Relaxed structures: AuSn

One point defect at a time was put into AuSn: Sn vacancy; Au vacancy; B interstitial. The perfect cell has 32 atoms. Its lattice was held, and the atoms relaxed.

A neutral Sn vacancy in AuSn (P63/mmc), 32-atom cell, relaxed in PBE (VASP):
{"group": "P-6m2", "cell": {"a": 8.825, "c": 11.314}, "sites": [["Au", "2i", "2/3", "1/3", 0.1247], ["Au", "2i", "2/3", "1/3", 0.3727], ["Au", "6n", 0.1637, 0.3273, 0.3747], ["Au", "6n", 0.1704, 0.3408, 0.1233], ["Sn", "1b", 0, 0, 0.5], ["Sn", "2h", "1/3", "2/3", 0.2612], ["Sn", "3j", 0.5004, 0.0009, 0], ["Sn", "3k", 0.5011, 0.0023, 0.5], ["Sn", "6n", 0.3296, 0.1648, 0.2437]]}

A neutral Au vacancy in AuSn (P63/mmc), 32-atom cell, relaxed in PBE (VASP):
{"group": "P-3m1", "cell": {"a": 8.825, "c": 11.314}, "sites": [["Au", "1b", 0, 0, 0.5], ["Au", "2c", 0, 0, 0.2335], ["Au", "3e", 0, 0.5, 0], ["Au", "3f", 0, 0.5, 0.5], ["Au", "6i", 0.0075, 0.5037, 0.75], ["Sn", "2d", "1/3", "2/3", 0.1307], ["Sn", "2d", "1/3", "2/3", 0.6266], ["Sn", "6i", 0.163, 0.3259, 0.8804], ["Sn", "6i", 0.1641, 0.3282, 0.3734]]}

A neutral B interstitial in AuSn (P63/mmc), 32-atom cell, relaxed in PBE (VASP):
33
Lattice="8.825 0 0 -4.4125 7.6427 0 0 0 11.3136" pbc="T T T"
Au 2.306 3.744 0.015
Au 6.519 3.744 0.015
Sn -2.399 6.345 1.202
Sn 2.399 6.345 1.202
Sn 0 2.628 1.379
Sn 4.413 2.406 1.634
Au 0 6.611 2.554
Au 0 0.055 2.781
Au -2.136 3.968 2.826
Au 2.136 3.968 2.826
B 4.413 0.859 3.536
Sn 2.159 1.376 4.166
Sn 6.667 1.376 4.166
Sn 4.413 5.137 4.187
Sn 0 4.924 4.644
Au 4.413 0.03 5.58
Au 4.413 7.637 5.613
Au 2.316 3.765 5.682
Au 6.509 3.765 5.682
Sn 0 2.532 7.132
Sn 4.413 2.516 7.093
Sn -2.214 6.356 7.05
Sn 2.214 6.356 7.05
Au 0 7.594 8.424
Au 4.413 7.622 8.43
Au -2.2 3.834 8.504
Au 2.2 3.834 8.504
Sn 2.244 1.274 9.848
Sn 6.581 1.274 9.848
Sn 0 5.075 9.901
Sn 4.413 5.124 9.871
Au 0 0.172 11.218
Au 4.413 0.036 11.28
